Crystal record: La3CaMg2 (P4/mmm)

This crystal was built from Ba3CaMg2 (P4/mmm) by replacing Ba by La.

We optimised the atoms and lattice with plane-wave r2SCAN in our DFT code, keeping the symmetry. For comparison we relaxed it with PBEsol (our DFT code).

Computing times, on virtual CPUs of a shared AMD EPYC server
Method | k-points | One run
r2SCAN (our DFT code) | 9×9×3 | 50 s on 1 CPU
PBEsol (our DFT code) | 9×9×3 | 25 s on 1 CPU
HSE06 (our DFT code) | 7×7×3 | 46 s on 4 CPUs
HISS+SOC (our DFT code) | 7×7×3 | 2.5 min on 12 CPUs
One run is the wall time to compute the 6-atom cell from scratch, at fixed geometry with those k-points, plus any analysis of its bands, orbitals and charges, which differs between methods.

The plasma energy is the unscreened one, from the bands' slopes on the Fermi surface, which was sampled on a fine grid of its own, and not on the k-mesh. It is not the plasmon's energy, which is shifted by transitions between bands. Among metals that have been measured, Drude fits to optical data mostly come within 10% of such values for simple and noble metals. They are up to about 40% lower for transition metals and their compounds, and lower still for strongly correlated ones. The mean over directions is a root mean square, and can be far from the value in any one direction: here the values in the basal plane and along c differ by a factor of up to 3.4. The resistivity is only the part that phonons cause in a perfect, ordered crystal, by the Boltzmann equation with harmonic phonons and no thermal expansion. In tests, half of 74 compounds measured 1.1 to 2 times r2SCAN's value, or 1.2 to 2.1 times PBEsol's, in part from their defects. A quarter measured more, carbides often several times as much, and a few about a third less than was computed. The mean over directions is the inverse of the mean conductivity, and is near a polycrystal's value.

The crystal is tetragonal (P4/mmm). Its primitive cell in POSCAR format:
La3CaMg2
1.0
4.0168 0 0
0 4.0168 0
0 0 12.8155
Mg Ca La
2 1 3
Direct
0.5 0.5 0.1514
0.5 0.5 0.8486
0.5 0.5 0.5
0 0 0
0 0 0.2983
0 0 0.7017

At 0 K, r2SCAN finds no imaginary vibration in a supercell of 108 atoms.

Method | Formation energy (eV/atom) | Volume per atom (Å³) | Resistivity from phonons at 300 K (mean over directions), in μΩ cm | Drude plasma energy (mean over directions), in eV
r2SCAN | −0.065 | 34.46 | n/a | 2.17
PBEsol | −0.031 | 32.42 | 55.7 | 2.34

It has no band gap in r2SCAN, and the states at the Fermi level are mainly La d. It has none in HSE06 or HISS+SOC either. SCAN in the program GPAW has no result, as it didn't converge within the allowed steps. The machine-learned potential PET-OMAD-S has no result, as it relaxes the crystal to another structure.